Relaxed structures: CdZn2S3

In CdZn2S3, one Cd atom in 4 was replaced by Al, Cu or Sb. All runs used one cell of 24 atoms, in which the atoms and the lattice relaxed.

CdZn2S3 (P3m1), relaxed in WC (SIESTA):
{"group": "P3m1", "cell": {"a": 3.879, "c": 9.597}, "sites": [["Cd", "1a", 0, 0, 0.5056], ["S", "1a", 0, 0, 0.7663], ["S", "1b", "1/3", "2/3", 0.0826], ["S", "1c", "2/3", "1/3", 0.3976], ["Zn", "1b", "1/3", "2/3", 0.8411], ["Zn", "1c", "2/3", "1/3", 0.1569]]}

Al substituting for Cd in CdZn2S3 (P3m1), 1 in 4, relaxed in r2SCAN (VASP):
{"group": "P3m1", "cell": {"a": 7.804, "c": 9.679}, "sites": [["Al", "1a", 0, 0, 0.5055], ["Cd", "3d", 0.0046, 0.5023, 0.4901], ["S", "1a", 0, 0, 0.2646], ["S", "1b", "1/3", "2/3", 0.6106], ["S", "1c", "2/3", "1/3", 0.9009], ["S", "3d", 0.1647, 0.3294, 0.9222], ["S", "3d", 0.309, 0.1545, 0.594], ["S", "3d", 0.5019, 0.0037, 0.2292], ["Zn", "1b", "1/3", "2/3", 0.8508], ["Zn", "1c", "2/3", "1/3", 0.1456], ["Zn", "3d", 0.1665, 0.333, 0.1643], ["Zn", "3d", 0.3258, 0.1629, 0.8408]]}

Al substituting for Cd in CdZn2S3 (P3m1), 1 in 4, relaxed in PBEsol (VASP):
{"group": "P3m1", "cell": {"a": 7.764, "c": 9.616}, "sites": [["Al", "1a", 0, 0, 0.5029], ["Cd", "3d", 0.0059, 0.503, 0.4906], ["S", "1a", 0, 0, 0.2604], ["S", "1b", "1/3", "2/3", 0.6107], ["S", "1c", "2/3", "1/3", 0.9026], ["S", "3d", 0.1648, 0.3296, 0.9216], ["S", "3d", 0.3116, 0.1558, 0.5935], ["S", "3d", 0.5017, 0.0034, 0.2303], ["Zn", "1b", "1/3", "2/3", 0.852], ["Zn", "1c", "2/3", "1/3", 0.1477], ["Zn", "3d", 0.1665, 0.3331, 0.1641], ["Zn", "3d", 0.3275, 0.1637, 0.8411]]}

Al substituting for Cd in CdZn2S3 (P3m1), 1 in 4, relaxed in WC (SIESTA):
{"group": "P3m1", "cell": {"a": 7.748, "c": 9.605}, "sites": [["Al", "1a", 0, 0, 0.5023], ["Cd", "3d", 0.0082, 0.5041, 0.4899], ["S", "1a", 0, 0, 0.2573], ["S", "1b", "1/3", "2/3", 0.6133], ["S", "1c", "2/3", "1/3", 0.9019], ["S", "3d", 0.1646, 0.3292, 0.9221], ["S", "3d", 0.3148, 0.1574, 0.594], ["S", "3d", 0.5019, 0.0039, 0.2294], ["Zn", "1b", "1/3", "2/3", 0.8551], ["Zn", "1c", "2/3", "1/3", 0.1465], ["Zn", "3d", 0.1662, 0.3324, 0.1648], ["Zn", "3d", 0.3275, 0.1637, 0.8409]]}

Cu substituting for Cd in CdZn2S3 (P3m1), 1 in 4, spin-polarized, relaxed in r2SCAN (VASP):
{"group": "P3m1", "cell": {"a": 7.731, "c": 9.62}, "sites": [["Cd", "3d", 0.5016, 0.0033, 0.4946], ["Cu", "1a", 0, 0, 0.4997], ["S", "1a", 0, 0, 0.2559], ["S", "1b", "1/3", "2/3", 0.606], ["S", "1c", "2/3", "1/3", 0.9084], ["S", "3d", 0.1655, 0.331, 0.9204], ["S", "3d", 0.3087, 0.1544, 0.5953], ["S", "3d", 0.5006, 0.0013, 0.2329], ["Zn", "1b", "1/3", "2/3", 0.8472], ["Zn", "1c", "2/3", "1/3", 0.1522], ["Zn", "3d", 0.1623, 0.3246, 0.1633], ["Zn", "3d", 0.3292, 0.1646, 0.8369]]}

Cu substituting for Cd in CdZn2S3 (P3m1), 1 in 4, spin-polarized, relaxed in PBEsol (VASP):
{"group": "P3m1", "cell": {"a": 7.679, "c": 9.553}, "sites": [["Cd", "3d", 0.5021, 0.0043, 0.4953], ["Cu", "1a", 0, 0, 0.4976], ["S", "1a", 0, 0, 0.2565], ["S", "1b", "1/3", "2/3", 0.6056], ["S", "1c", "2/3", "1/3", 0.9087], ["S", "3d", 0.1655, 0.3309, 0.9202], ["S", "3d", 0.3075, 0.1538, 0.5945], ["S", "3d", 0.5006, 0.0012, 0.2337], ["Zn", "1b", "1/3", "2/3", 0.8476], ["Zn", "1c", "2/3", "1/3", 0.153], ["Zn", "3d", 0.1624, 0.3248, 0.1635], ["Zn", "3d", 0.3297, 0.1648, 0.8364]]}

Cu substituting for Cd in CdZn2S3 (P3m1), 1 in 4, spin-polarized, relaxed in WC (SIESTA):
{"group": "P3m1", "cell": {"a": 7.662, "c": 9.528}, "sites": [["Cd", "3d", 0.5018, 0.0035, 0.495], ["Cu", "1a", 0, 0, 0.4964], ["S", "1a", 0, 0, 0.2561], ["S", "1b", "1/3", "2/3", 0.6062], ["S", "1c", "2/3", "1/3", 0.9086], ["S", "3d", 0.1653, 0.3307, 0.9205], ["S", "3d", 0.3086, 0.1543, 0.5943], ["S", "3d", 0.5005, 0.0011, 0.2334], ["Zn", "1b", "1/3", "2/3", 0.8489], ["Zn", "1c", "2/3", "1/3", 0.1534], ["Zn", "3d", 0.1621, 0.3242, 0.164], ["Zn", "3d", 0.3295, 0.1647, 0.8362]]}

Sb substituting for Cd in CdZn2S3 (P3m1), 1 in 4, spin-polarized, relaxed in r2SCAN (VASP):
{"group": "P3m1", "cell": {"a": 7.757, "c": 9.999}, "sites": [["Cd", "3d", 0.5013, 0.0025, 0.4947], ["S", "1a", 0, 0, 0.1923], ["S", "1b", "1/3", "2/3", 0.6009], ["S", "1c", "2/3", "1/3", 0.9292], ["S", "3d", 0.0009, 0.5005, 0.2388], ["S", "3d", 0.1702, 0.3405, 0.9168], ["S", "3d", 0.3337, 0.1669, 0.6165], ["Sb", "1a", 0, 0, 0.4733], ["Zn", "1b", "1/3", "2/3", 0.8329], ["Zn", "1c", "2/3", "1/3", 0.1624], ["Zn", "3d", 0.17, 0.3399, 0.1513], ["Zn", "3d", 0.3345, 0.1673, 0.8515]]}

Sb substituting for Cd in CdZn2S3 (P3m1), 1 in 4, spin-polarized, relaxed in PBEsol (VASP):
{"group": "P3m1", "cell": {"a": 7.713, "c": 9.939}, "sites": [["Cd", "3d", 0.501, 0.002, 0.493], ["S", "1a", 0, 0, 0.195], ["S", "1b", "1/3", "2/3", 0.6001], ["S", "1c", "2/3", "1/3", 0.9287], ["S", "3d", 0.001, 0.5005, 0.2381], ["S", "3d", 0.1701, 0.3402, 0.9168], ["S", "3d", 0.3349, 0.1675, 0.616], ["Sb", "1a", 0, 0, 0.4776], ["Zn", "1b", "1/3", "2/3", 0.8326], ["Zn", "1c", "2/3", "1/3", 0.1628], ["Zn", "3d", 0.17, 0.3401, 0.1518], ["Zn", "3d", 0.3345, 0.1673, 0.852]]}

Sb substituting for Cd in CdZn2S3 (P3m1), 1 in 4, spin-polarized, relaxed in WC (SIESTA):
{"group": "P3m1", "cell": {"a": 7.693, "c": 9.894}, "sites": [["Cd", "3d", 0.5024, 0.0048, 0.496], ["S", "1a", 0, 0, 0.1855], ["S", "1b", "1/3", "2/3", 0.5977], ["S", "1c", "2/3", "1/3", 0.9292], ["S", "3d", 0, 0.5, 0.2404], ["S", "3d", 0.1712, 0.3424, 0.9171], ["S", "3d", 0.3338, 0.1669, 0.617], ["Sb", "1a", 0, 0, 0.4655], ["Zn", "1b", "1/3", "2/3", 0.8297], ["Zn", "1c", "2/3", "1/3", 0.1628], ["Zn", "3d", 0.1722, 0.3444, 0.1526], ["Zn", "3d", 0.3334, 0.1667, 0.8535]]}
